Relaxed structures: Ta3Nb2

In Ta3Nb2, one Ta atom in 15 (next to 4 Nb and 4 Ta) was replaced by Sc, Mo or Hf. All runs used one cell of 25 atoms, in which the atoms and the lattice relaxed.

Ta3Nb2 (I4/mmm), relaxed in r2SCAN+D3(BJ)-ATM (our DFT code):
{"group": "I4/mmm", "cell": {"a": 3.3, "c": 16.412}, "sites": [["Nb", "4e", 0, 0, 0.3999], ["Ta", "2a", 0, 0, 0], ["Ta", "4e", 0, 0, 0.1994]]}

Ta3Nb2 (I4/mmm), relaxed in MS-PBEl (VASP):
{"group": "I4/mmm", "cell": {"a": 3.292, "c": 16.401}, "sites": [["Nb", "4e", 0, 0, 0.3999], ["Ta", "2a", 0, 0, 0], ["Ta", "4e", 0, 0, 0.1997]]}

Ta3Nb2 (I4/mmm), relaxed in HSE06 (our DFT code):
{"group": "I4/mmm", "cell": {"a": 3.308, "c": 16.44}, "sites": [["Nb", "4e", 0, 0, 0.3999], ["Ta", "2a", 0, 0, 0], ["Ta", "4e", 0, 0, 0.1989]]}

Sc substituting for Ta (next to 4 Nb and 4 Ta) in Ta3Nb2 (I4/mmm), 1 in 15, relaxed in r2SCAN (our DFT code):
{"group": "I4", "cell": {"a": 7.42, "c": 16.517}, "sites": [["Nb", "2a", 0, 0, 0.0006], ["Nb", "2a", 0, 0, 0.8001], ["Nb", "8c", 0.1006, 0.3062, 0.3014], ["Nb", "8c", 0.102, 0.2994, 0.4996], ["Sc", "2a", 0, 0, 0.1999], ["Ta", "2a", 0, 0, 0.3998], ["Ta", "2a", 0, 0, 0.6], ["Ta", "8c", 0.0998, 0.2998, 0.7007], ["Ta", "8c", 0.1017, 0.3094, 0.0975], ["Ta", "8c", 0.1024, 0.2992, 0.9006]]}

Sc substituting for Ta (next to 4 Nb and 4 Ta) in Ta3Nb2 (I4/mmm), 1 in 15, relaxed in PBEsol (our DFT code):
{"group": "I4", "cell": {"a": 7.356, "c": 16.386}, "sites": [["Nb", "2a", 0, 0, 0.0011], ["Nb", "2a", 0, 0, 0.8001], ["Nb", "8c", 0.1006, 0.3057, 0.3013], ["Nb", "8c", 0.1016, 0.2994, 0.4995], ["Sc", "2a", 0, 0, 0.2004], ["Ta", "2a", 0, 0, 0.3994], ["Ta", "2a", 0, 0, 0.5996], ["Ta", "8c", 0.1004, 0.3001, 0.7006], ["Ta", "8c", 0.1012, 0.3076, 0.0978], ["Ta", "8c", 0.1017, 0.2993, 0.9006]]}

Sc substituting for Ta (next to 4 Nb and 4 Ta) in Ta3Nb2 (I4/mmm), 1 in 15, relaxed in r2SCAN+D3(BJ)-ATM (our DFT code):
{"group": "I4", "cell": {"a": 7.396, "c": 16.475}, "sites": [["Nb", "2a", 0, 0, 0.0006], ["Nb", "2a", 0, 0, 0.8002], ["Nb", "8c", 0.1006, 0.306, 0.3013], ["Nb", "8c", 0.102, 0.2994, 0.4996], ["Sc", "2a", 0, 0, 0.2], ["Ta", "2a", 0, 0, 0.3998], ["Ta", "2a", 0, 0, 0.6], ["Ta", "8c", 0.0996, 0.2998, 0.7007], ["Ta", "8c", 0.1016, 0.309, 0.0976], ["Ta", "8c", 0.1024, 0.2993, 0.9006]]}

Sc substituting for Ta (next to 4 Nb and 4 Ta) in Ta3Nb2 (I4/mmm), 1 in 15, relaxed in MS-PBEl (VASP):
{"group": "I4", "cell": {"a": 7.385, "c": 16.451}, "sites": [["Nb", "2a", 0, 0, 0.0009], ["Nb", "2a", 0, 0, 0.8001], ["Nb", "8c", 0.1009, 0.3068, 0.3016], ["Nb", "8c", 0.1017, 0.2992, 0.4996], ["Sc", "2a", 0, 0, 0.1996], ["Ta", "2a", 0, 0, 0.3995], ["Ta", "2a", 0, 0, 0.6002], ["Ta", "8c", 0.1, 0.2998, 0.7005], ["Ta", "8c", 0.1019, 0.31, 0.0976], ["Ta", "8c", 0.1019, 0.2991, 0.9007]]}

Sc substituting for Ta (next to 4 Nb and 4 Ta) in Ta3Nb2 (I4/mmm), 1 in 15, relaxed in HSE06 (our DFT code):
{"group": "I4", "cell": {"a": 7.417, "c": 16.529}, "sites": [["Nb", "2a", 0, 0, 0.8007], ["Nb", "2a", 0, 0, 0.9993], ["Nb", "8c", 0.0992, 0.3078, 0.3017], ["Nb", "8c", 0.1028, 0.2991, 0.4997], ["Sc", "2a", 0, 0, 0.1982], ["Ta", "2a", 0, 0, 0.4007], ["Ta", "2a", 0, 0, 0.6008], ["Ta", "8c", 0.0994, 0.2989, 0.7016], ["Ta", "8c", 0.1022, 0.3143, 0.0964], ["Ta", "8c", 0.1043, 0.2987, 0.9007]]}

Mo substituting for Ta (next to 4 Nb and 4 Ta) in Ta3Nb2 (I4/mmm), 1 in 15, relaxed in r2SCAN (our DFT code):
{"group": "I4", "cell": {"a": 7.381, "c": 16.451}, "sites": [["Mo", "2a", 0, 0, 0.2001], ["Nb", "2a", 0, 0, 0.7999], ["Nb", "2a", 0, 0, 0.998], ["Nb", "8c", 0.0985, 0.2945, 0.2985], ["Nb", "8c", 0.0994, 0.3009, 0.5006], ["Ta", "2a", 0, 0, 0.4022], ["Ta", "2a", 0, 0, 0.5993], ["Ta", "8c", 0.0945, 0.2995, 0.7006], ["Ta", "8c", 0.0986, 0.2937, 0.101], ["Ta", "8c", 0.0993, 0.3007, 0.8994]]}

Mo substituting for Ta (next to 4 Nb and 4 Ta) in Ta3Nb2 (I4/mmm), 1 in 15, relaxed in PBEsol (our DFT code):
{"group": "I4", "cell": {"a": 7.316, "c": 16.342}, "sites": [["Mo", "2a", 0, 0, 0.2001], ["Nb", "2a", 0, 0, 0.8], ["Nb", "2a", 0, 0, 0.9985], ["Nb", "8c", 0.0986, 0.2952, 0.2988], ["Nb", "8c", 0.0996, 0.3008, 0.5004], ["Ta", "2a", 0, 0, 0.4017], ["Ta", "2a", 0, 0, 0.5993], ["Ta", "8c", 0.0957, 0.2997, 0.7006], ["Ta", "8c", 0.0988, 0.2946, 0.1008], ["Ta", "8c", 0.0995, 0.3006, 0.8995]]}

Mo substituting for Ta (next to 4 Nb and 4 Ta) in Ta3Nb2 (I4/mmm), 1 in 15, relaxed in r2SCAN+D3(BJ)-ATM (our DFT code):
{"group": "I4", "cell": {"a": 7.361, "c": 16.396}, "sites": [["Mo", "2a", 0, 0, 0.2001], ["Nb", "2a", 0, 0, 0.7998], ["Nb", "2a", 0, 0, 0.9979], ["Nb", "8c", 0.0985, 0.2947, 0.2986], ["Nb", "8c", 0.0995, 0.301, 0.5006], ["Ta", "2a", 0, 0, 0.4024], ["Ta", "2a", 0, 0, 0.5994], ["Ta", "8c", 0.0948, 0.2996, 0.7006], ["Ta", "8c", 0.0987, 0.2941, 0.1009], ["Ta", "8c", 0.0995, 0.3007, 0.8994]]}

Mo substituting for Ta (next to 4 Nb and 4 Ta) in Ta3Nb2 (I4/mmm), 1 in 15, relaxed in MS-PBEl (VASP):
{"group": "I4", "cell": {"a": 7.342, "c": 16.392}, "sites": [["Mo", "2a", 0, 0, 0.2], ["Nb", "2a", 0, 0, 0.7999], ["Nb", "2a", 0, 0, 0.9985], ["Nb", "8c", 0.0987, 0.2953, 0.2987], ["Nb", "8c", 0.0997, 0.3008, 0.5005], ["Ta", "2a", 0, 0, 0.4018], ["Ta", "2a", 0, 0, 0.5995], ["Ta", "8c", 0.0956, 0.2997, 0.7003], ["Ta", "8c", 0.0988, 0.2947, 0.101], ["Ta", "8c", 0.0996, 0.3006, 0.8995]]}

Mo substituting for Ta (next to 4 Nb and 4 Ta) in Ta3Nb2 (I4/mmm), 1 in 15, relaxed in HSE06 (our DFT code):
{"group": "I4", "cell": {"a": 7.377, "c": 16.425}, "sites": [["Mo", "2a", 0, 0, 0.2005], ["Nb", "2a", 0, 0, 0.7998], ["Nb", "2a", 0, 0, 0.9974], ["Nb", "8c", 0.0981, 0.2929, 0.2983], ["Nb", "8c", 0.0989, 0.301, 0.5006], ["Ta", "2a", 0, 0, 0.403], ["Ta", "2a", 0, 0, 0.5989], ["Ta", "8c", 0.0926, 0.2991, 0.7011], ["Ta", "8c", 0.0986, 0.2921, 0.1009], ["Ta", "8c", 0.0989, 0.3005, 0.8993]]}

Hf substituting for Ta (next to 4 Nb and 4 Ta) in Ta3Nb2 (I4/mmm), 1 in 15, relaxed in r2SCAN (our DFT code):
{"group": "I4", "cell": {"a": 7.42, "c": 16.505}, "sites": [["Hf", "2a", 0, 0, 0.2005], ["Nb", "2a", 0, 0, 0.0011], ["Nb", "2a", 0, 0, 0.8001], ["Nb", "8c", 0.1011, 0.2993, 0.4996], ["Nb", "8c", 0.1012, 0.305, 0.3012], ["Ta", "2a", 0, 0, 0.3993], ["Ta", "2a", 0, 0, 0.5995], ["Ta", "8c", 0.1011, 0.2999, 0.7006], ["Ta", "8c", 0.1012, 0.2993, 0.9005], ["Ta", "8c", 0.1015, 0.3065, 0.0979]]}

Hf substituting for Ta (next to 4 Nb and 4 Ta) in Ta3Nb2 (I4/mmm), 1 in 15, relaxed in PBEsol (our DFT code):
{"group": "I4", "cell": {"a": 7.355, "c": 16.387}, "sites": [["Hf", "2a", 0, 0, 0.2007], ["Nb", "2a", 0, 0, 0.0011], ["Nb", "2a", 0, 0, 0.8001], ["Nb", "8c", 0.1009, 0.2994, 0.4996], ["Nb", "8c", 0.1011, 0.3046, 0.3012], ["Ta", "2a", 0, 0, 0.3993], ["Ta", "2a", 0, 0, 0.5994], ["Ta", "8c", 0.1009, 0.2994, 0.9005], ["Ta", "8c", 0.1009, 0.2998, 0.7006], ["Ta", "8c", 0.1013, 0.3056, 0.0981]]}

Hf substituting for Ta (next to 4 Nb and 4 Ta) in Ta3Nb2 (I4/mmm), 1 in 15, relaxed in r2SCAN+D3(BJ)-ATM (our DFT code):
{"group": "I4", "cell": {"a": 7.397, "c": 16.458}, "sites": [["Hf", "2a", 0, 0, 0.2006], ["Nb", "2a", 0, 0, 0.0012], ["Nb", "2a", 0, 0, 0.8001], ["Nb", "8c", 0.101, 0.2993, 0.4996], ["Nb", "8c", 0.1012, 0.3049, 0.3012], ["Ta", "2a", 0, 0, 0.3992], ["Ta", "2a", 0, 0, 0.5995], ["Ta", "8c", 0.101, 0.2999, 0.7006], ["Ta", "8c", 0.1011, 0.2992, 0.9005], ["Ta", "8c", 0.1015, 0.3063, 0.0979]]}

Hf substituting for Ta (next to 4 Nb and 4 Ta) in Ta3Nb2 (I4/mmm), 1 in 15, relaxed in MS-PBEl (VASP):
{"group": "I4", "cell": {"a": 7.381, "c": 16.432}, "sites": [["Hf", "2a", 0, 0, 0.2003], ["Nb", "2a", 0, 0, 0.0012], ["Nb", "2a", 0, 0, 0.8001], ["Nb", "8c", 0.1008, 0.2993, 0.4997], ["Nb", "8c", 0.1011, 0.3047, 0.3011], ["Ta", "2a", 0, 0, 0.3991], ["Ta", "2a", 0, 0, 0.5997], ["Ta", "8c", 0.1009, 0.2993, 0.9005], ["Ta", "8c", 0.101, 0.2999, 0.7004], ["Ta", "8c", 0.1015, 0.3062, 0.0982]]}

Hf substituting for Ta (next to 4 Nb and 4 Ta) in Ta3Nb2 (I4/mmm), 1 in 15, relaxed in HSE06 (our DFT code):
{"group": "I4", "cell": {"a": 7.416, "c": 16.496}, "sites": [["Hf", "2a", 0, 0, 0.2001], ["Nb", "2a", 0, 0, 0.0009], ["Nb", "2a", 0, 0, 0.8003], ["Nb", "8c", 0.101, 0.306, 0.3014], ["Nb", "8c", 0.1014, 0.2992, 0.4996], ["Ta", "2a", 0, 0, 0.3994], ["Ta", "2a", 0, 0, 0.5995], ["Ta", "8c", 0.1011, 0.2997, 0.7013], ["Ta", "8c", 0.1019, 0.3085, 0.0971], ["Ta", "8c", 0.1021, 0.2991, 0.9006]]}
